Relaxed structures: CoSn4

Films of CoSn4 were cut with (100) or (101) faces. Each has the bulk's composition, and bare surfaces. The in-plane lattice was held at the bulk's, and all atoms relaxed.

CoSn4 (P4/nbm), relaxed in r2SCAN:
{"group": "P4/nbm", "origin": 2, "cell": {"a": 6.213, "c": 5.768}, "sites": [["Co", "2a", 0.25, 0.25, 0], ["Sn", "8m", 0.0546, 0.5546, 0.2526]]}

The (100) surface of CoSn4 (P4/nbm), 12.4 Å film, relaxed in r2SCAN:
20
Lattice="6.2131 0 0 0 5.768 0 0 0 24.5635" pbc="T T F"
Sn 4.414 0.721 6.415
Sn 1.8 5.047 6.415
Co 0 0 7.933
Sn 1.957 1.434 8.716
Sn 4.256 4.334 8.716
Sn 4.912 1.514 9.487
Sn 1.301 4.254 9.487
Co 3.107 0 10.784
Sn 1.31 1.464 11.999
Sn 4.903 4.304 11.999
Sn 4.417 1.464 12.564
Sn 1.797 4.304 12.564
Co 0 0 13.78
Sn 1.806 1.514 15.076
Sn 4.407 4.254 15.076
Sn 5.064 1.434 15.847
Sn 1.149 4.334 15.847
Co 3.107 0 16.63
Sn 1.307 0.721 18.148
Sn 4.906 5.047 18.148

The (100) surface of CoSn4 (P4/nbm), 12.4 Å film, relaxed in PBEsol:
20
Lattice="6.1865 0 0 0 5.649 0 0 0 24.5635" pbc="T T F"
Sn 4.384 0.774 6.463
Sn 1.802 4.875 6.463
Co 0 0 7.938
Sn 2.005 1.424 8.676
Sn 4.182 4.225 8.676
Sn 4.963 1.462 9.598
Sn 1.224 4.187 9.598
Co 3.093 0 10.775
Sn 1.168 1.426 11.881
Sn 5.019 4.223 11.881
Sn 4.261 1.426 12.682
Sn 1.925 4.223 12.682
Co 0 0 13.789
Sn 1.869 1.462 14.966
Sn 4.317 4.187 14.966
Sn 5.098 1.424 15.887
Sn 1.088 4.225 15.887
Co 3.093 0 16.626
Sn 1.291 0.774 18.101
Sn 4.895 4.875 18.101

The (101) surface of CoSn4 (P4/nbm), 8.3 Å film, relaxed in r2SCAN:
20
Lattice="6.2131 0 0 0 8.4775 0 0 0 19.8113" pbc="T T F"
Sn 4.749 2.687 6.485
Sn 1.766 6.532 6.557
Sn 4.768 6.786 6.677
Sn 1.886 2.921 7.031
Co 0.062 4.665 7.094
Sn 1.446 0.371 8.498
Sn 4.647 0.583 8.631
Sn 4.384 4.703 8.775
Co 3.14 6.954 9.079
Sn 1.341 5.112 9.204
Sn 1.766 2.595 10.607
Co 6.18 0.753 10.732
Sn 4.935 3.004 11.036
Sn 4.673 7.124 11.18
Sn 1.66 7.336 11.313
Co 3.045 3.042 12.717
Sn 1.221 4.786 12.78
Sn 4.552 0.921 13.135
Sn 1.341 1.175 13.255
Sn 4.571 5.02 13.327

The (101) surface of CoSn4 (P4/nbm), 8.3 Å film, relaxed in PBEsol:
20
Lattice="6.1865 0 0 0 8.3776 0 0 0 19.8113" pbc="T T F"
Sn 4.753 2.65 6.483
Sn 1.957 6.238 6.61
Sn 4.908 6.819 6.804
Sn 1.864 2.874 7.163
Co 0.057 4.621 7.163
Sn 1.246 0.223 8.437
Sn 4.254 4.607 8.746
Sn 4.45 0.705 8.772
Co 3.095 6.877 9.079
Sn 1.185 5.139 9.358
Sn 1.908 2.478 10.454
Co 6.185 0.739 10.732
Sn 4.83 6.911 11.039
Sn 5.026 3.01 11.066
Sn 1.847 7.393 11.374
Co 3.036 2.995 12.648
Sn 1.229 4.742 12.648
Sn 4.372 0.797 13.008
Sn 1.136 1.378 13.201
Sn 4.527 4.967 13.328
